Relaxed structures: LaBiAl2O6

In LaBiAl2O6, one Bi atom in 4 was replaced by Mg, Ti or Zr. All runs used one cell of 40 atoms, in which the atoms and the lattice relaxed.

Mg substituting for Bi in LaBiAl2O6 (R32), 1 in 4, spin-polarized, relaxed in PBEsol (VASP):
{"group": "R32", "cell": {"a": 10.657, "c": 12.986}, "sites": [["Al", "6c", 0, 0, 0.2495], ["Al", "18f", 0.0062, 0.5044, 0.7507], ["Bi", "9d", 0, 0.4971, 0], ["La", "3b", 0, 0, 0.5], ["La", "9e", 0, 0.4988, 0.5], ["Mg", "3a", 0, 0, 0], ["O", "9d", 0, 0.2803, 0], ["O", "9d", 0, 0.7976, 0], ["O", "9e", 0, 0.2269, 0.5], ["O", "9e", 0, 0.7227, 0.5], ["O", "18f", 0.0549, 0.8863, 0.6645], ["O", "18f", 0.0599, 0.1692, 0.1725]]}

Ti substituting for Bi in LaBiAl2O6 (R32), 1 in 4, spin-polarized, relaxed in PBEsol (VASP):
{"group": "R32", "cell": {"a": 10.651, "c": 12.99}, "sites": [["Al", "6c", 0, 0, 0.2498], ["Al", "18f", 0.0051, 0.5024, 0.7511], ["Bi", "9d", 0, 0.4955, 0], ["La", "3b", 0, 0, 0.5], ["La", "9e", 0, 0.498, 0.5], ["O", "9d", 0, 0.2782, 0], ["O", "9d", 0, 0.8046, 0], ["O", "9e", 0, 0.2279, 0.5], ["O", "9e", 0, 0.722, 0.5], ["O", "18f", 0.057, 0.887, 0.6652], ["O", "18f", 0.0587, 0.1662, 0.1692], ["Ti", "3a", 0, 0, 0]]}

Zr substituting for Bi in LaBiAl2O6 (R32), 1 in 4, spin-polarized, relaxed in PBEsol (VASP):
{"group": "R32", "cell": {"a": 10.687, "c": 12.966}, "sites": [["Al", "6c", 0, 0, 0.2466], ["Al", "18f", 0.0023, 0.5006, 0.7502], ["Bi", "9d", 0, 0.4969, 0], ["La", "3b", 0, 0, 0.5], ["La", "9e", 0, 0.499, 0.5], ["O", "9d", 0, 0.2776, 0], ["O", "9d", 0, 0.7943, 0], ["O", "9e", 0, 0.2282, 0.5], ["O", "9e", 0, 0.7246, 0.5], ["O", "18f", 0.0541, 0.1581, 0.1572], ["O", "18f", 0.0584, 0.8899, 0.6689], ["Zr", "3a", 0, 0, 0]]}
